Computed properties of YZrInGa (P4mm)

This crystal was modelled from ScZrInGa (P4mm) by replacing Sc by Y.

Method
Structure relaxed by r2SCAN in our DFT code. Relaxed separately: PBEsol (our DFT code).

Computing times, on virtual CPUs of a shared AMD EPYC server
Method | k-points | One run
r2SCAN (our DFT code) | 12×12×4 | 41 s on 1 CPU
PBEsol (our DFT code) | 12×12×4 | 23 s on 1 CPU
OFR2 (VASP) | 12×12×4 | not given
TPSS (VASP) | 12×12×4 | not given
HSE06 (our DFT code) | 10×10×3 | 62 s on 2 CPUs
HISS (our DFT code) | 10×10×3 | 65 s on 2 CPUs
One run is the wall time to compute the 4-atom cell from scratch, at fixed geometry with those k-points, plus any analysis of its bands, orbitals and charges, which differs between methods.

The plasma energy is the unscreened one, from the bands' slopes on the Fermi surface, which was sampled on a fine grid of its own, and not on the k-mesh. It is not the plasmon's energy, which is shifted by transitions between bands. Among metals that have been measured, Drude fits to optical data mostly come within 10% of such values for simple and noble metals. They are up to about 40% lower for transition metals and their compounds, and lower still for strongly correlated ones. The mean over directions is a root mean square. The product ρλ of resistivity and mean free path follows from the Fermi surface alone, which was sampled on a fine grid of its own, and not on the k-mesh. It assumes one mean free path λ for all electrons, and gives neither ρ nor λ by itself. The smaller it is, the less resistivity a thin film's or wire's surfaces add. As a guide to real films it is rough: among metals that have been measured, fits to resistivity against thickness match it for some, and are larger for most, at times tenfold. The mean over directions is a harmonic one, and can be far from the value in any one direction: here the values in the basal plane and along c differ by a factor of up to 2.0.

Properties
Formation energy (eV/atom): r2SCAN gives −0.533, PBEsol gives −0.503
Volume per atom (Å³): r2SCAN gives 22.09, PBEsol gives 21.38
Drude plasma energy (mean over directions), in eV: r2SCAN gives 4.23, PBEsol gives 4.20
Resistivity times mean free path, ρλ (mean over directions), in 10⁻¹⁶ Ω m²: r2SCAN gives 13.6, PBEsol gives 12.5

It has no band gap in r2SCAN, and the states at the Fermi level are mainly Zr d and Y d. It has none in HSE06 or HISS either.

Stability
At 0 K, PBEsol finds an imaginary vibration in a supercell of 128 atoms, which may only come from too few k-points, though PBEsol in the program VASP finds no imaginary vibration at the zone centre.

Structure
The crystal is tetragonal (P4mm). Its primitive cell in extended XYZ format, in Å:
4
Lattice="3.2209 0 0 0 3.2209 0 0 0 8.5181" pbc="T T T"
Y 0 0 8.475
Ga 1.61 1.61 2.011
Zr 0 0 3.896
In 1.61 1.61 6.079